Relaxed structures: Ga7P3As3Sb

In Ga7P3As3Sb, one Ga atom in 14 (site 7 of 7) was replaced by Si or Fe. All runs used one cell of 28 atoms, in which the atoms and the lattice relaxed.

Ga7P3As3Sb (Imm2), relaxed in HSE06:
{"group": "Imm2", "cell": {"a": 3.997, "b": 3.997, "c": 39.588}, "sites": [["As", "2a", 0, 0, 0.0316], ["As", "2a", 0, 0, 0.4595], ["As", "2a", 0, 0, 0.7534], ["Ga", "2b", 0, 0.5, 0.1503], ["Ga", "2b", 0, 0.5, 0.2894], ["Ga", "2b", 0, 0.5, 0.4234], ["Ga", "2b", 0, 0.5, 0.5676], ["Ga", "2b", 0, 0.5, 0.7175], ["Ga", "2b", 0, 0.5, 0.8564], ["Ga", "2b", 0, 0.5, 0.9955], ["P", "2a", 0, 0, 0.1838], ["P", "2a", 0, 0, 0.3229], ["P", "2a", 0, 0, 0.8899], ["Sb", "2a", 0, 0, 0.6089]]}

Ga7P3As3Sb (Imm2), relaxed in HISS:
{"group": "Imm2", "cell": {"a": 3.967, "b": 3.968, "c": 39.322}, "sites": [["As", "2b", 0, 0.5, 0.0316], ["As", "2b", 0, 0.5, 0.4595], ["As", "2b", 0, 0.5, 0.7534], ["Ga", "2a", 0, 0, 0.1503], ["Ga", "2a", 0, 0, 0.2893], ["Ga", "2a", 0, 0, 0.4235], ["Ga", "2a", 0, 0, 0.5675], ["Ga", "2a", 0, 0, 0.7174], ["Ga", "2a", 0, 0, 0.8564], ["Ga", "2a", 0, 0, 0.9955], ["P", "2b", 0, 0.5, 0.1838], ["P", "2b", 0, 0.5, 0.3229], ["P", "2b", 0, 0.5, 0.89], ["Sb", "2b", 0, 0.5, 0.6088]]}

Si substituting for Ga (site 7 of 7) in Ga7P3As3Sb (Imm2), 1 in 14, relaxed in r2SCAN:
28
Lattice="-4.0221 3.9989 0 -4.0219 -3.9988 0 2.0109 1.9994 19.5113" pbc="T T T"
Ga -4.022 0 0.228
Ga 0 0 0.228
As -6.033 0.045 1.656
As -2.011 -0.045 1.656
Si -2.011 -1.999 3.036
Ga -2.011 1.999 3.045
P -3.964 -1.999 4.24
P -4.08 1.999 4.24
Ga -4.022 0 5.57
Ga 0 0 5.569
P -6.033 -0.021 6.854
P -2.011 0.021 6.854
Ga -2.011 -1.999 8.163
Ga -2.011 1.999 8.196
As -4.015 -2 9.583
As -4.029 2 9.583
Ga -4.022 0 11.001
Ga 0 0 11.004
P -2.013 0.002 12.32
P -2.009 3.997 12.32
Ga -2.011 -1.999 13.637
Ga -2.011 1.999 13.641
Sb -4.023 2.012 15.275
Sb 0.001 1.987 15.275
Ga -4.022 0 16.883
Ga 0 0 16.931
As -2.036 0 18.329
As -1.986 3.999 18.329

Si substituting for Ga (site 7 of 7) in Ga7P3As3Sb (Imm2), 1 in 14, relaxed in PBEsol:
28
Lattice="-4.0141 3.9909 0 -4.0139 -3.9907 0 2.0069 1.9954 19.4576" pbc="T T T"
Ga -4.014 0 0.231
Ga 0 0 0.23
As -6.021 0.043 1.656
As -2.007 -0.043 1.656
Si -2.007 -1.995 3.034
Ga -2.007 1.995 3.045
P -3.958 -1.995 4.235
P -4.07 1.995 4.235
Ga -4.014 0 5.556
Ga 0 0 5.556
P -6.021 -0.022 6.834
P -2.007 0.022 6.834
Ga -2.007 -1.995 8.133
Ga -2.007 1.995 8.172
As -4.006 -1.996 9.554
As -4.022 1.996 9.554
Ga -4.014 0 10.97
Ga 0 0 10.974
P -2.01 0.003 12.283
P -2.004 3.988 12.283
Ga -2.007 -1.995 13.594
Ga -2.007 1.995 13.599
Sb -4.015 2.011 15.23
Sb 0.001 1.98 15.23
Ga -4.014 0 16.83
Ga 0 0 16.887
As -2.035 0 18.278
As -1.98 3.991 18.278

Si substituting for Ga (site 7 of 7) in Ga7P3As3Sb (Imm2), 1 in 14, relaxed in HSE06:
28
Lattice="-4.03 4.0051 0 -4.0298 -4.005 0 2.0149 2.0025 19.5552" pbc="T T T"
Ga -4.03 0 0.232
Ga 0 0 0.232
As -6.045 0.048 1.662
As -2.015 -0.048 1.662
Si -2.015 -2.002 3.042
Ga -2.015 2.003 3.051
P -3.972 -2.002 4.242
P -4.088 2.002 4.242
Ga -4.03 0 5.575
Ga 0 0 5.574
P -6.045 -0.02 6.865
P -2.014 0.02 6.865
Ga -2.015 -2.002 8.18
Ga -2.015 2.003 8.211
As -4.024 -2.003 9.605
As -4.036 2.003 9.605
Ga -4.03 0 11.029
Ga 0 0 11.031
P -2.017 0.001 12.352
P -2.013 4.004 12.352
Ga -2.015 -2.002 13.674
Ga -2.015 2.003 13.677
Sb -4.03 2.014 15.312
Sb 0 1.991 15.312
Ga -4.03 0 16.922
Ga 0 0 16.968
As -2.04 0 18.371
As -1.99 4.005 18.371

Fe substituting for Ga (site 7 of 7) in Ga7P3As3Sb (Imm2), 1 in 14, spin-polarized, relaxed in r2SCAN:
28
Lattice="-3.9943 3.9822 0 -3.9942 -3.9821 0 1.9971 1.991 19.7154" pbc="T T T"
Ga -3.994 0 0.2
Ga 0 0 0.201
As -5.991 0.031 1.617
As -1.997 -0.031 1.617
Ga -1.997 1.991 3.022
Fe -1.997 -1.991 3.059
P -3.989 -1.991 4.319
P -4 1.991 4.319
Ga -3.994 0 5.646
Ga 0 0 5.646
P -5.991 0.002 6.973
P -1.997 -0.002 6.973
Ga -1.997 -1.991 8.296
Ga -1.997 1.991 8.291
As -3.995 -1.991 9.713
As -3.993 1.991 9.713
Ga -3.994 0 11.132
Ga 0 0 11.132
P -1.997 0 12.46
P -1.997 3.982 12.46
Ga -1.997 -1.991 13.784
Ga -1.997 1.991 13.784
Sb -3.994 1.991 15.424
Sb 0 1.991 15.424
Ga -3.994 0 17.067
Ga 0 0 17.068
As -1.998 0 18.48
As -1.996 3.982 18.48

Fe substituting for Ga (site 7 of 7) in Ga7P3As3Sb (Imm2), 1 in 14, spin-polarized, relaxed in PBEsol (doubtful):
28
Lattice="-3.9682 3.9605 0 -3.9692 -3.9615 0 1.9846 1.9807 19.661" pbc="T T T"
Ga -3.969 0 0.243
Ga 0 0 0.242
As -1.984 -0.087 1.678
As -5.953 0.086 1.678
Ga -1.984 1.98 3.033
Fe -1.985 -1.981 3.072
P -3.912 -1.981 4.26
P -4.025 1.98 4.26
Ga -3.969 0 5.591
Ga 0 0 5.592
P -5.953 -0.004 6.925
P -1.985 0.003 6.925
Ga -1.985 -1.981 8.237
Ga -1.984 1.98 8.241
As -3.968 -1.982 9.668
As -3.969 1.981 9.668
Ga -3.969 0 11.086
Ga 0 0 11.088
P -1.986 0 12.42
P -1.983 3.96 12.42
Ga -1.985 -1.981 13.738
Ga -1.984 1.98 13.738
Sb -3.969 1.986 15.394
Sb 0.001 1.974 15.394
Ga -3.969 0 17.031
Ga 0 0 17.051
As -1.993 0 18.46
As -1.975 3.961 18.46

Fe substituting for Ga (site 7 of 7) in Ga7P3As3Sb (Imm2), 1 in 14, spin-polarized, relaxed in HSE06:
28
Lattice="-4.0015 4.0031 0 -4.0014 -4.003 0 2.0007 2.0015 19.7585" pbc="T T T"
Ga -4.001 0 0.173
Ga 0 0 0.173
As -6.002 0.015 1.607
As -2.001 -0.015 1.607
Ga -2.001 2.002 3.012
Fe -2.001 -2.001 3.063
P -4.017 -2.001 4.343
P -3.986 2.002 4.343
Ga -4.001 0 5.672
Ga 0 0 5.672
P -6.002 0.003 7
P -2.001 -0.003 7
Ga -2.001 -2.001 8.326
Ga -2.001 2.002 8.32
As -4.003 -2.002 9.744
As -4 2.002 9.744
Ga -4.001 0 11.165
Ga 0 0 11.166
P -2.001 0 12.494
P -2.001 4.003 12.494
Ga -2.001 -2.001 13.82
Ga -2.001 2.002 13.819
Sb -4.001 2.002 15.457
Sb 0 2.001 15.457
Ga -4.001 0 17.084
Ga 0 0 17.084
As -2.002 0 18.511
As -2 4.003 18.511

Fe substituting for Ga (site 7 of 7) in Ga7P3As3Sb (Imm2), 1 in 14, spin-polarized, relaxed in HISS:
28
Lattice="-3.9766 3.9769 0 -3.9765 -3.9768 0 1.9882 1.9884 19.6427" pbc="T T T"
Ga -3.977 0 0.165
Ga 0 0 0.165
As -5.965 0.005 1.585
As -1.988 -0.005 1.585
Fe -1.988 -1.988 3.041
Ga -1.988 1.988 2.994
P -4.001 -1.988 4.324
P -3.953 1.989 4.324
Ga -3.977 0 5.644
Ga 0 0 5.644
P -5.965 0.004 6.964
P -1.988 -0.004 6.964
Ga -1.988 -1.988 8.284
Ga -1.988 1.988 8.276
As -3.978 -1.988 9.69
As -3.975 1.989 9.69
Ga -3.977 0 11.102
Ga 0 0 11.102
P -1.988 0 12.422
P -1.988 3.977 12.422
Ga -1.988 -1.988 13.74
Ga -1.988 1.988 13.739
Sb -3.976 1.988 15.366
Sb 0 1.988 15.366
Ga -3.977 0 16.982
Ga 0 0 16.981
As -1.988 0 18.397
As -1.988 3.977 18.397
